Computed properties of Ba3SrS6 (Imm2)

This crystal was modelled from Ba2S3 (I41md) by replacing 25% of the Ba by Sr in an ordered pattern.

We optimised the atoms and lattice with plane-wave r2SCAN in VASP, keeping the symmetry. We then ran the hybrid HSE06 (Quantum ESPRESSO) on the result. For comparison we relaxed it with PBEsol (VASP).

Computing times, on virtual CPUs of a shared Intel Xeon server
Method | k-points | One run
r2SCAN (VASP) | 5×5×5 | not given
r2SCAN (GPAW) | 5×5×5 | not given
PBEsol (VASP) | 5×5×5 | not given
rSCAN (Quantum ESPRESSO) | 5×5×5 | 4.5 min on 6 CPUs
HSE06 (Quantum ESPRESSO) | 3×3×3 | 6.7 min on 16 CPUs
One run is the wall time to compute the 10-atom cell from scratch, at fixed geometry with those k-points, plus any analysis of its bands, orbitals and charges, which differs between methods.

A machine-learned potential finds that this structure, once disturbed, distorts and gains at least 5 meV per atom. The HSE06 k-mesh misses a band edge, which was reached by a step of 0.50 eV along the r2SCAN bands. The formation energy's elemental references include the S8 molecule.

Property | r2SCAN | HSE06 | PBEsol
Band gap (eV) | 1.69 | 2.40 | 1.26
Formation energy (eV/atom) | −1.917 | n/a | −1.702
Volume per atom (Å³) | 28.02 | n/a | 26.59
Harmonic-mean electron mass (m_e) | 0.657 | n/a | 0.603
Harmonic-mean hole mass (m_e) | 1.14 | n/a | 1.07

In r2SCAN the gap is indirect; the valence edge is mainly S p; the conduction edge is mainly S p and S s.

At 0 K, local-orbital PBEsol+D3(BJ) in the program SIESTA finds no imaginary vibration at the zone centre.

The crystal is orthorhombic (Imm2). Its primitive cell in extended XYZ format, in Å:
10
Lattice="0 5.9294 0 0 0 5.9212 7.9796 -2.9647 -2.9606" pbc="T T T"
S 5.818 1.052 0
S 1.718 0 1.912
S 1.718 0 4.009
S 5.818 -1.052 0
S 0.041 2.965 0
S 3.893 2.965 2.961
Sr 0.712 2.965 2.961
Ba 4.727 0 2.961
Ba 7.134 2.965 2.961
Ba 3.143 2.965 0